Relaxed structures: InGaAl2O6

Biaxial strain was applied to InGaAl2O6 in the (100) plane. Positive strain is tensile. Indices refer to the conventional cell of the ordered crystal (Cm). The atoms and the rest of the lattice relaxed, so that the only stress is the imposed one.

InGaAl2O6 (Cm), +1.5% biaxial strain in the (100) plane, relaxed in PBEsol (VASP):
{"group": "Cm", "cell": {"a": 12.262, "b": 3.133, "c": 5.931, "beta": 103.37}, "sites": [["Al", "2a", 0.0872, 0, 0.7928], ["Al", "2a", 0.4028, 0.5, 0.2002], ["Ga", "2a", 0.3481, 0, 0.6931], ["In", "2a", 0.1536, 0.5, 0.3187], ["O", "2a", 0.013, 0.5, 0.7434], ["O", "2a", 0.162, 0, 0.0844], ["O", "2a", 0.1756, 0, 0.5877], ["O", "2a", 0.3356, 0.5, 0.443], ["O", "2a", 0.3471, 0.5, 0.8936], ["O", "2a", 0.4751, 0, 0.2432]]}

InGaAl2O6 (Cm), +3% biaxial strain in the (100) plane, relaxed in PBEsol (VASP):
{"group": "Cm", "cell": {"a": 12.073, "b": 3.179, "c": 6.019, "beta": 104.13}, "sites": [["Al", "2a", 0.0889, 0, 0.7949], ["Al", "2a", 0.4003, 0.5, 0.1977], ["Ga", "2a", 0.3485, 0, 0.6941], ["In", "2a", 0.153, 0.5, 0.3185], ["O", "2a", 0.0153, 0.5, 0.7458], ["O", "2a", 0.1627, 0, 0.0875], ["O", "2a", 0.175, 0, 0.586], ["O", "2a", 0.3368, 0.5, 0.4437], ["O", "2a", 0.3474, 0.5, 0.8912], ["O", "2a", 0.4721, 0, 0.2405]]}

InGaAl2O6 (Cm), +4.5% biaxial strain in the (100) plane, relaxed in PBEsol (VASP):
{"group": "Cm", "cell": {"a": 11.888, "b": 3.225, "c": 6.107, "beta": 104.82}, "sites": [["Al", "2a", 0.0904, 0, 0.7969], ["Al", "2a", 0.398, 0.5, 0.1952], ["Ga", "2a", 0.3488, 0, 0.6957], ["In", "2a", 0.1525, 0.5, 0.3181], ["O", "2a", 0.0174, 0.5, 0.7486], ["O", "2a", 0.1635, 0, 0.09], ["O", "2a", 0.1742, 0, 0.5847], ["O", "2a", 0.3381, 0.5, 0.4441], ["O", "2a", 0.3477, 0.5, 0.8894], ["O", "2a", 0.4693, 0, 0.2373]]}

InGaAl2O6 (Cm), +4.5% biaxial strain in the (100) plane, other dimensions held, relaxed in PBEsol (VASP):
{"group": "Cm", "cell": {"a": 12.471, "b": 3.225, "c": 6.106, "beta": 103.13}, "sites": [["Al", "2a", 0.0864, 0, 0.7945], ["Al", "2a", 0.4056, 0.5, 0.1989], ["Ga", "2a", 0.3495, 0, 0.6943], ["In", "2a", 0.154, 0.5, 0.3211], ["O", "2a", 0.0143, 0.5, 0.7408], ["O", "2a", 0.1518, 0, 0.0869], ["O", "2a", 0.1769, 0, 0.592], ["O", "2a", 0.3343, 0.5, 0.4355], ["O", "2a", 0.353, 0.5, 0.893], ["O", "2a", 0.4742, 0, 0.243]]}
